Relaxed structures: Mn3Co3Si2

The amount of Cu in Mn3Co3Si2 was varied, by putting it in place of one Co atom (next to 1 Co, 3 Mn and 4 Si) in cells of 32 and 16 atoms. In each cell the atoms and the lattice relaxed.

Cu substituting for Co (next to 1 Co, 3 Mn and 4 Si) in Mn3Co3Si2 (R-3m), 16.7% Cu, spin-polarized, relaxed in PBE (Quantum ESPRESSO):
16
Lattice="1.9929 3.4519 0 -1.9929 3.4519 0 0 2.3012 13.3374" pbc="T T T"
Cu 0 2.301 0.939
Si 0 4.602 1.6
Mn 0 6.904 2.568
Co 0 2.301 3.393
Mn 0 4.602 4.131
Si 0 6.904 5.094
Co 0 2.301 5.838
Mn 0 4.602 6.684
Co 0 6.904 7.51
Si 0 2.301 8.257
Mn 0 4.602 9.212
Co 0 6.904 9.961
Mn 0 2.301 10.769
Si 0 4.602 11.731
Co 0 6.904 12.406
Mn 0 2.301 13.276
